Relaxed structures: NbMo3S7Se

In NbMo3S7Se, every Nb atom was replaced by V, W or Re. Each began in the structure of NbMo3S7Se, and the atoms and the lattice relaxed within its symmetry.

WMo3S7Se (P3m1), relaxed in r2SCAN+D3(BJ):
{"group": "P3m1", "cell": {"a": 3.184, "c": 24.89}, "sites": [["Mo", "1a", 0, 0, 0.6279], ["Mo", "1c", "2/3", "1/3", 0.3709], ["Mo", "1c", "2/3", "1/3", 0.8754], ["S", "1a", 0, 0, 0.3092], ["S", "1a", 0, 0, 0.8132], ["S", "1a", 0, 0, 0.9376], ["S", "1c", "2/3", "1/3", 0.061], ["S", "1c", "2/3", "1/3", 0.186], ["S", "1c", "2/3", "1/3", 0.5657], ["S", "1c", "2/3", "1/3", 0.6902], ["Se", "1a", 0, 0, 0.4395], ["W", "1a", 0, 0, 0.1235]]}

WMo3S7Se (P3m1), relaxed in rVV10:
{"group": "P3m1", "cell": {"a": 3.231, "c": 25.055}, "sites": [["Mo", "1a", 0, 0, 0.6282], ["Mo", "1c", "2/3", "1/3", 0.3706], ["Mo", "1c", "2/3", "1/3", 0.8755], ["S", "1a", 0, 0, 0.3084], ["S", "1a", 0, 0, 0.8128], ["S", "1a", 0, 0, 0.9382], ["S", "1c", "2/3", "1/3", 0.0603], ["S", "1c", "2/3", "1/3", 0.1863], ["S", "1c", "2/3", "1/3", 0.5655], ["S", "1c", "2/3", "1/3", 0.6909], ["Se", "1a", 0, 0, 0.4401], ["W", "1a", 0, 0, 0.1233]]}

WMo3S7Se (P3m1), relaxed in HSE06+D3(BJ):
{"group": "P3m1", "cell": {"a": 3.128, "c": 23.967}, "sites": [["Mo", "1a", 0, 0, 0.6275], ["Mo", "1c", "2/3", "1/3", 0.3711], ["Mo", "1c", "2/3", "1/3", 0.8754], ["S", "1a", 0, 0, 0.3071], ["S", "1a", 0, 0, 0.8109], ["S", "1a", 0, 0, 0.9399], ["S", "1c", "2/3", "1/3", 0.0586], ["S", "1c", "2/3", "1/3", 0.1887], ["S", "1c", "2/3", "1/3", 0.5631], ["S", "1c", "2/3", "1/3", 0.692], ["Se", "1a", 0, 0, 0.4422], ["W", "1a", 0, 0, 0.1236]]}

ReMo3S7Se (P3m1), spin-polarized, unstable to distortion according to a learned potential, relaxed in r2SCAN+D3(BJ):
{"group": "P3m1", "cell": {"a": 3.201, "c": 24.638}, "sites": [["Mo", "1a", 0, 0, 0.6278], ["Mo", "1c", "2/3", "1/3", 0.369], ["Mo", "1c", "2/3", "1/3", 0.8772], ["Re", "1a", 0, 0, 0.1236], ["S", "1a", 0, 0, 0.3069], ["S", "1a", 0, 0, 0.8146], ["S", "1a", 0, 0, 0.9399], ["S", "1c", "2/3", "1/3", 0.0626], ["S", "1c", "2/3", "1/3", 0.1846], ["S", "1c", "2/3", "1/3", 0.5652], ["S", "1c", "2/3", "1/3", 0.6905], ["Se", "1a", 0, 0, 0.4381]]}

ReMo3S7Se (P3m1), spin-polarized, unstable to distortion according to a learned potential, relaxed in rVV10:
{"group": "P3m1", "cell": {"a": 3.248, "c": 24.782}, "sites": [["Mo", "1a", 0, 0, 0.6281], ["Mo", "1c", "2/3", "1/3", 0.3685], ["Mo", "1c", "2/3", "1/3", 0.8774], ["Re", "1a", 0, 0, 0.1234], ["S", "1a", 0, 0, 0.3059], ["S", "1a", 0, 0, 0.8142], ["S", "1a", 0, 0, 0.9407], ["S", "1c", "2/3", "1/3", 0.0618], ["S", "1c", "2/3", "1/3", 0.1851], ["S", "1c", "2/3", "1/3", 0.5649], ["S", "1c", "2/3", "1/3", 0.6913], ["Se", "1a", 0, 0, 0.4387]]}

ReMo3S7Se (P3m1), spin-polarized, unstable to distortion according to a learned potential, relaxed in HSE06+D3(BJ):
{"group": "P3m1", "cell": {"a": 3.137, "c": 23.78}, "sites": [["Mo", "1a", 0, 0, 0.6275], ["Mo", "1c", "2/3", "1/3", 0.3694], ["Mo", "1c", "2/3", "1/3", 0.877], ["Re", "1a", 0, 0, 0.1237], ["S", "1a", 0, 0, 0.305], ["S", "1a", 0, 0, 0.8122], ["S", "1a", 0, 0, 0.942], ["S", "1c", "2/3", "1/3", 0.0598], ["S", "1c", "2/3", "1/3", 0.1875], ["S", "1c", "2/3", "1/3", 0.5627], ["S", "1c", "2/3", "1/3", 0.6924], ["Se", "1a", 0, 0, 0.4409]]}

VMo3S7Se (P3m1), held on the lattice of NbMo3S7Se, spin-polarized, relaxed in r2SCAN+D3(BJ):
{"group": "P3m1", "cell": {"a": 3.226, "c": 24.715}, "sites": [["Mo", "1a", 0, 0, 0.6278], ["Mo", "1c", "2/3", "1/3", 0.3688], ["Mo", "1c", "2/3", "1/3", 0.8773], ["S", "1a", 0, 0, 0.3073], ["S", "1a", 0, 0, 0.8151], ["S", "1a", 0, 0, 0.9394], ["S", "1c", "2/3", "1/3", 0.0644], ["S", "1c", "2/3", "1/3", 0.183], ["S", "1c", "2/3", "1/3", 0.5657], ["S", "1c", "2/3", "1/3", 0.69], ["Se", "1a", 0, 0, 0.4374], ["V", "1a", 0, 0, 0.1238]]}

VMo3S7Se (P3m1), held on the lattice of NbMo3S7Se, spin-polarized, relaxed in rVV10:
{"group": "P3m1", "cell": {"a": 3.272, "c": 24.894}, "sites": [["Mo", "1a", 0, 0, 0.628], ["Mo", "1c", "2/3", "1/3", 0.3681], ["Mo", "1c", "2/3", "1/3", 0.8777], ["S", "1a", 0, 0, 0.3062], ["S", "1a", 0, 0, 0.8151], ["S", "1a", 0, 0, 0.9404], ["S", "1c", "2/3", "1/3", 0.0641], ["S", "1c", "2/3", "1/3", 0.1831], ["S", "1c", "2/3", "1/3", 0.5654], ["S", "1c", "2/3", "1/3", 0.6907], ["Se", "1a", 0, 0, 0.4376], ["V", "1a", 0, 0, 0.1237]]}

VMo3S7Se (P3m1), held on the lattice of NbMo3S7Se, spin-polarized, relaxed in HSE06+D3(BJ):
{"group": "P3m1", "cell": {"a": 3.166, "c": 23.845}, "sites": [["Mo", "1a", 0, 0, 0.6273], ["Mo", "1c", "2/3", "1/3", 0.3697], ["Mo", "1c", "2/3", "1/3", 0.8769], ["S", "1a", 0, 0, 0.3059], ["S", "1a", 0, 0, 0.8126], ["S", "1a", 0, 0, 0.9412], ["S", "1c", "2/3", "1/3", 0.0625], ["S", "1c", "2/3", "1/3", 0.1849], ["S", "1c", "2/3", "1/3", 0.5631], ["S", "1c", "2/3", "1/3", 0.6917], ["Se", "1a", 0, 0, 0.4406], ["V", "1a", 0, 0, 0.1237]]}
